Relaxed structures: Co5Ni4

In Co5Ni4, every Co atom was replaced by Al, Ru or Ir. Each began in the structure of Co5Ni4, and the atoms and the lattice relaxed within its symmetry.

Co5Ni4 (I4/mmm), spin-polarized, relaxed in r2SCAN (VASP):
{"group": "I4/mmm", "cell": {"a": 7.366, "c": 3.518}, "sites": [["Co", "2a", 0, 0, 0], ["Co", "8h", 0.1657, 0.1657, 0.5], ["Ni", "8i", 0, 0.3336, 0]]}

Al5Ni4 (I4/mmm), relaxed in r2SCAN (VASP):
{"group": "I4/mmm", "cell": {"a": 7.649, "c": 3.823}, "sites": [["Al", "2a", 0, 0, 0], ["Al", "8h", 0.1727, 0.1727, 0.5], ["Ni", "8i", 0, 0.3248, 0]]}

Al5Ni4 (I4/mmm), relaxed in PBEsol (VASP):
{"group": "I4/mmm", "cell": {"a": 7.648, "c": 3.825}, "sites": [["Al", "2a", 0, 0, 0], ["Al", "8h", 0.1729, 0.1729, 0.5], ["Ni", "8i", 0, 0.3258, 0]]}

Ru5Ni4 (I4/mmm), relaxed in PBEsol (VASP):
{"group": "I4/mmm", "cell": {"a": 7.731, "c": 3.658}, "sites": [["Ni", "8i", 0, 0.3321, 0], ["Ru", "2a", 0, 0, 0], ["Ru", "8h", 0.1671, 0.1671, 0.5]]}

Ir5Ni4 (I4/mmm), spin-polarized, relaxed in PBEsol (VASP):
{"group": "I4/mmm", "cell": {"a": 7.813, "c": 3.74}, "sites": [["Ir", "2a", 0, 0, 0], ["Ir", "8h", 0.1682, 0.1682, 0.5], ["Ni", "8i", 0, 0.3326, 0]]}

Ir5Ni4 (I4/mmm), held on the lattice of Co5Ni4, relaxed in r2SCAN (VASP):
{"group": "I4/mmm", "cell": {"a": 7.366, "c": 3.518}, "sites": [["Ir", "2a", 0, 0, 0], ["Ir", "8h", 0.1695, 0.1695, 0.5], ["Ni", "8i", 0, 0.3403, 0]]}

Ir5Ni4 (I4/mmm), held on the lattice of Co5Ni4, relaxed in PBEsol (VASP):
{"group": "I4/mmm", "cell": {"a": 7.333, "c": 3.465}, "sites": [["Ir", "2a", 0, 0, 0], ["Ir", "8h", 0.1694, 0.1694, 0.5], ["Ni", "8i", 0, 0.3405, 0]]}
